Relaxed structures: PbS

Shear strain was applied to PbS between [110] and [001]. The strain is the decrease of the right angle between them, in hundredths of a radian. Only the atoms relaxed in the strained cells.

PbS (Fm-3m), +1.5% shear strain between [110] and [001], relaxed in r2SCAN+rVV10 (our DFT code):
{"group": "C2/m", "cell": {"a": 7.225, "b": 4.201, "c": 4.201, "beta": 124.69}, "sites": [["Pb", "2c", 0, 0, 0.5], ["S", "2b", 0, 0.5, 0]]}

PbS (Fm-3m), +1.5% shear strain between [110] and [001], relaxed in rVV10 (VASP):
{"group": "C2/m", "cell": {"a": 7.338, "b": 4.267, "c": 4.267, "beta": 124.69}, "sites": [["Pb", "2c", 0, 0, 0.5], ["S", "2b", 0, 0.5, 0]]}

PbS (Fm-3m), +1.5% shear strain between [110] and [001], relaxed in LDA (GPAW):
{"group": "C2/m", "cell": {"a": 7.094, "b": 4.125, "c": 4.125, "beta": 124.69}, "sites": [["Pb", "2c", 0, 0, 0.5], ["S", "2b", 0, 0.5, 0]]}

PbS (Fm-3m), +1.5% shear strain between [110] and [001], relaxed in rev-vdW-DF2 (CP2K):
{"group": "C2/m", "cell": {"a": 7.318, "b": 4.255, "c": 4.255, "beta": 124.69}, "sites": [["Pb", "2c", 0, 0, 0.5], ["S", "2b", 0, 0.5, 0]]}

PbS (Fm-3m), +3% shear strain between [110] and [001], relaxed in r2SCAN+rVV10 (our DFT code):
{"group": "C2/m", "cell": {"a": 7.174, "b": 4.201, "c": 4.202, "beta": 124.11}, "sites": [["Pb", "2c", 0, 0, 0.5], ["S", "2b", 0, 0.5, 0]]}

PbS (Fm-3m), +3% shear strain between [110] and [001], relaxed in rVV10 (VASP):
{"group": "C2/m", "cell": {"a": 7.286, "b": 4.267, "c": 4.267, "beta": 124.11}, "sites": [["Pb", "2c", 0, 0, 0.5], ["S", "2b", 0, 0.5, 0]]}

PbS (Fm-3m), +3% shear strain between [110] and [001], relaxed in LDA (GPAW):
{"group": "C2/m", "cell": {"a": 7.043, "b": 4.125, "c": 4.125, "beta": 124.11}, "sites": [["Pb", "2c", 0, 0, 0.5], ["S", "2b", 0, 0.5, 0]]}

PbS (Fm-3m), +3% shear strain between [110] and [001], relaxed in rev-vdW-DF2 (CP2K):
{"group": "C2/m", "cell": {"a": 7.266, "b": 4.255, "c": 4.255, "beta": 124.11}, "sites": [["Pb", "2c", 0, 0, 0.5], ["S", "2b", 0, 0.5, 0]]}

PbS (Fm-3m), +4.5% shear strain between [110] and [001], relaxed in r2SCAN+rVV10 (our DFT code):
{"group": "C2/m", "cell": {"a": 7.123, "b": 4.201, "c": 4.202, "beta": 123.54}, "sites": [["Pb", "2c", 0, 0, 0.5], ["S", "2b", 0, 0.5, 0]]}

PbS (Fm-3m), +4.5% shear strain between [110] and [001], relaxed in rVV10 (VASP):
{"group": "C2/m", "cell": {"a": 7.234, "b": 4.267, "c": 4.268, "beta": 123.54}, "sites": [["Pb", "2c", 0, 0, 0.5], ["S", "2b", 0, 0.5, 0]]}

PbS (Fm-3m), +4.5% shear strain between [110] and [001], relaxed in LDA (GPAW):
{"group": "C2/m", "cell": {"a": 6.993, "b": 4.125, "c": 4.126, "beta": 123.54}, "sites": [["Pb", "2c", 0, 0, 0.5], ["S", "2b", 0, 0.5, 0]]}

PbS (Fm-3m), +4.5% shear strain between [110] and [001], relaxed in rev-vdW-DF2 (CP2K):
{"group": "C2/m", "cell": {"a": 7.214, "b": 4.255, "c": 4.256, "beta": 123.54}, "sites": [["Pb", "2c", 0, 0, 0.5], ["S", "2b", 0, 0.5, 0]]}
